Relaxed structures: SnGe5Se3TeS2

In SnGe5Se3TeS2, every Ge atom was replaced by Zn, Cd, Hg or Pb. Each began in the structure of SnGe5Se3TeS2, and the atoms and the lattice relaxed within its symmetry.

SnCd5Se3TeS2 (Cm), held on the lattice of SnGe5Se3TeS2, relaxed in PBEsol (GPAW):
{"group": "Cm", "cell": {"a": 13.556, "b": 3.96, "c": 11.372, "beta": 117.68}, "sites": [["Cd", "2a", 0.1575, 0.5, 0.0739], ["Cd", "2a", 0.1749, 0.5, 0.5948], ["Cd", "2a", 0.3422, 0, 0.9178], ["Cd", "2a", 0.3452, 0, 0.4195], ["Cd", "2a", 0.4864, 0.5, 0.2378], ["S", "2a", 0.3292, 0, 0.6721], ["S", "2a", 0.4971, 0.5, 0.0004], ["Se", "2a", 0.0039, 0, 0.5004], ["Se", "2a", 0.1732, 0.5, 0.8389], ["Se", "2a", 0.3277, 0, 0.1581], ["Sn", "2a", 0.4945, 0.5, 0.7516], ["Te", "2a", 0.1681, 0.5, 0.3346]]}
